Orthorhombic Zn5S3SeTe from first principles

Zn5S3SeTe was modelled from Zn5S3SeTe (Imm2; itself made from Zn5S4Se by substitution) by rearranging the Se and Te atoms into a pattern of space group C2221.

Structure relaxed by PBEsol in the program GPAW. Also run on that structure: the hybrid PBE0 (VASP). Relaxed separately: the machine-learned potential PET-OMAD-S.

Computing times, on virtual CPUs of a shared server
Method | k-points | One run
PBEsol (GPAW) | 4×4×4 | 17 min on 8 CPUs
PBE0 (VASP) | 2×2×2 | not given
PET-OMAD-S | n/a | 2.2 s on 1 CPU
One run is the wall time to compute the 20-atom cell from scratch, at fixed geometry with those k-points, plus any analysis of its bands, orbitals and charges, which differs between methods.

Spin-orbit coupling is left out of the properties listed below, though the crystal holds Te. The formation energy's elemental references include the S8 molecule.

data_Zn5S3SeTe
_symmetry_space_group_name_H-M 'C2221'
_symmetry_Int_Tables_number 20
_cell_length_a 5.56
_cell_length_b 27.626
_cell_length_c 5.564
_cell_angle_alpha 90
_cell_angle_beta 90
_cell_angle_gamma 90
loop_
_atom_site_label
_atom_site_fract_x
_atom_site_fract_y
_atom_site_fract_z
S1 0 0.3431 0.25
S2 0 0.1584 0.25
S3 0 0.7491 0.25
Zn1 0.2556 0.1113 0.4881
Zn2 0.275 0 0
Zn3 0.2513 0.2961 0.4952
Se1 0 0.5561 0.25
Te1 0 0.055 0.75

At 0 K, PET-OMAD-S finds no imaginary vibration in a supercell of 80 atoms.

Property | Method and value
Band gap (eV) | PBEsol gives 1.31, PBE0 gives 3.14
Formation energy (eV/atom) | PBEsol gives −0.681, PET-OMAD-S gives −0.682
Volume per atom (Å³) | PBEsol gives 21.37, PET-OMAD-S gives 21.43
Bulk modulus (GPa) | PET-OMAD-S gives 67
Harmonic-mean electron mass (m_e) | PBEsol gives 0.129
Harmonic-mean hole mass (m_e) | PBEsol gives 0.37

In PBEsol the gap is direct in this ordered cell; the conduction edge is mainly Zn s and S s.